Mg2Zn2SSeTe2 (P4mm)

Mg2Zn2SSeTe2 was built from Cd4SSeTe2 (P4/mmm; itself made from CdS by substitution) by replacing Cd by Mg, then rearranging the Se and Te atoms into a pattern of space group P4mm, then making a 1 + 1 superlattice of Mg and Zn (100) planes.

The geometry is from PBE (VASP, 450 eV cutoff) under symmetry constraints. Values from the machine-learned potential MACE-MPA-0 follow a separate relaxation.

Computing times, on virtual CPUs of a shared server
Method | k-points | One run
PBE (VASP) | 9×9×3 | 81 s on 1 CPU
r2SCAN+D4 (VASP) | 9×9×3 | 10 min on 1 CPU
HSE06 (VASP) | 5×5×2 | 4.9 min on 8 CPUs
MACE-MPA-0 | n/a | under 1 s on 1 CPU
One run is the wall time to compute the 8-atom cell from scratch, at fixed geometry with those k-points, plus any analysis of its bands, orbitals and charges, which differs between methods.

A machine-learned potential finds that this structure, once disturbed, distorts and gains at least 56 meV per atom. The density of states is a broadened average over interpolated bands, and can be 20% or more from the value at the Fermi level itself. The formation energy's elemental references include the S8 molecule.

data_Mg2Zn2SSeTe2
_symmetry_space_group_name_H-M 'P4mm'
_symmetry_Int_Tables_number 99
_cell_length_a 3.919
_cell_length_b 3.919
_cell_length_c 11.869
_cell_angle_alpha 90
_cell_angle_beta 90
_cell_angle_gamma 90
loop_
_atom_site_label
_atom_site_fract_x
_atom_site_fract_y
_atom_site_fract_z
S1 0 0 0.0132
Te1 0 0 0.4849
Zn1 0 0 0.8113
Mg1 0.5 0.5 0.0071
Zn2 0 0 0.2461
Mg2 0.5 0.5 0.4522
Se1 0.5 0.5 0.2294
Te2 0.5 0.5 0.7558

Property | PBE | MACE-MPA-0
Formation energy (eV/atom) | −0.638 | −0.672
Volume per atom (Å³) | 22.78 | 22.84
Density of states within 0.4 eV of E_F (states/eV per atom) | 0.13 | n/a

It has no band gap in PBE, and the states at the Fermi level are mainly Te p and Zn s. Local-orbital LDA in the program SIESTA disagrees on the volume per atom, giving 21.16 Å³.

At 0 K, MACE-MPA-0 finds it unstable, with imaginary vibration at the zone centre (down to 68i cm⁻¹).